Relaxed structures: PbTiO3

In PbTiO3, every Pb atom was replaced by Ca or Ba. Each began in the structure of PbTiO3, and the atoms and the lattice relaxed within its symmetry.

BaTiO3 (Pm-3m), held on the lattice of PbTiO3, relaxed in r2SCAN (VASP):
{"group": "Pm-3m", "cell": {"a": 3.928}, "sites": [["Ba", "1a", 0, 0, 0], ["O", "3c", 0, 0.5, 0.5], ["Ti", "1b", 0.5, 0.5, 0.5]]}
